Computed properties of BeCd5Te6 (P3m1)

This crystal was modelled from BeZn5Te6 (P3m1; itself made from ZnTe by substitution) by replacing Zn by Cd.

How was it computed?
We optimised the atoms and lattice with plane-wave r2SCAN in VASP, keeping the symmetry. We then ran the hybrid HSE06 (VASP) on the result. For comparison we relaxed it with PBEsol (GPAW).

Computing times, on virtual CPUs of a shared AMD EPYC server
Method | k-points | One run
r2SCAN (VASP) | 7×7×1 | not given
r2SCAN (GPAW) | 7×7×1 | 3.4 min on 8 CPUs
PBEsol (GPAW) | 7×7×1 | 3.2 min on 2 CPUs
LAK (VASP) | 7×7×1 | not given
TASK (GPAW) | 7×7×1 | 7.4 min on 6 CPUs
Hartree-Fock (VASP) | 4×4×1 | not given
HSE06 (VASP) | 4×4×1 | not given
One run is the wall time to compute the 12-atom cell from scratch, at fixed geometry with those k-points, plus any analysis of its bands, orbitals and charges, which differs between methods.

Spin-orbit coupling is left out of the properties listed below, though the crystal holds Te.

Where are the atoms?
The crystal is trigonal, P3m1 (No. 156), with a = 4.519 Å, c = 22.519 Å. Its sites are Be 1b (1/3, 2/3, 0.0017); Cd 1c (2/3, 1/3, 0.1571), 1b (1/3, 2/3, 0.3290), 1c (2/3, 1/3, 0.5010), 1b (1/3, 2/3, 0.6730), 1c (2/3, 1/3, 0.8453); Te 1b (1/3, 2/3, 0.1103), 1c (2/3, 1/3, 0.2824), 1b (1/3, 2/3, 0.4543), 1c (2/3, 1/3, 0.6263), 1b (1/3, 2/3, 0.7983), 1c (2/3, 1/3, 0.9712).

What is known of its stability?
At 0 K, PBEsol finds no imaginary vibration at the zone centre.

What does the calculation predict?
Property | Method and value
Band gap (eV) | r2SCAN gives 1.34, HSE06 gives 1.69, PBEsol gives 0.87
Formation energy (eV/atom) | r2SCAN gives −0.491, PBEsol gives −0.325
Volume per atom (Å³) | r2SCAN gives 33.19, PBEsol gives 31.90
Bulk modulus (GPa) | PBEsol gives 44

In r2SCAN the gap is direct; the valence edge is mainly Te p; the conduction edge is mainly Cd s and Te s. Hartree-Fock typically makes a semiconductor's gap 5.9 eV too wide. Hartree-Fock in the program VASP disagrees on the band gap, giving 7.43 eV.